Relaxed structures: CoNiAl2

Films of CoNiAl2 with (100) faces were cut to different thicknesses. Each has the bulk's composition, and bare surfaces. The in-plane lattice was held at the bulk's, and all atoms relaxed.

The (100) surface of CoNiAl2 (P21), 4.6 Å film, relaxed in PBE (GPAW):
8
Lattice="4.6117 0 0 0 4.6229 0 0 0 16.316" pbc="T T F"
Al 0.716 0.574 6.655
Ni 1.625 2.876 6.772
Al 3.9 2.805 7.293
Co 2.982 0.52 7.47
Co 0.676 4.132 8.846
Al 1.594 1.847 9.023
Ni 3.931 1.776 9.544
Al 3.022 4.078 9.661

The (100) surface of CoNiAl2 (P21), 9.2 Å film, relaxed in PBE (GPAW):
16
Lattice="4.6117 0 0 0 4.6229 0 0 0 20.9279" pbc="T T F"
Al 0.745 0.578 6.638
Ni 1.638 2.904 6.726
Al 3.904 2.781 7.341
Co 3.025 0.512 7.498
Al 1.587 1.871 8.895
Co 0.622 4.145 8.861
Al 2.982 4.224 9.725
Ni 3.943 1.87 9.79
Ni 1.637 2.796 11.138
Al 0.676 0.442 11.203
Al 3.893 2.796 12.033
Co 2.928 0.521 12.067
Co 0.719 4.154 13.43
Al 1.598 1.885 13.587
Ni 3.944 1.762 14.202
Al 3.05 4.089 14.29

The (100) surface of CoNiAl2 (P21), 13.8 Å film, relaxed in PBE (GPAW):
24
Lattice="4.6117 0 0 0 4.6229 0 0 0 25.5398" pbc="T T F"
Al 0.755 0.571 6.63
Ni 1.652 2.898 6.712
Al 3.918 2.778 7.339
Co 3.037 0.507 7.498
Al 1.6 1.872 8.884
Co 0.638 4.146 8.857
Al 2.997 4.226 9.728
Ni 3.957 1.874 9.787
Ni 1.621 2.801 11.118
Al 0.684 0.438 11.196
Co 2.951 0.536 12.086
Al 3.861 2.792 12.058
Al 1.555 1.889 13.482
Co 0.645 4.144 13.453
Al 2.99 4.243 14.344
Ni 3.927 1.879 14.422
Al 0.691 0.454 15.812
Ni 1.651 2.806 15.752
Co 2.944 0.535 16.683
Al 3.906 2.809 16.656
Co 0.731 4.174 18.042
Al 1.612 1.902 18.201
Ni 3.957 1.783 18.828
Al 3.061 4.109 18.909
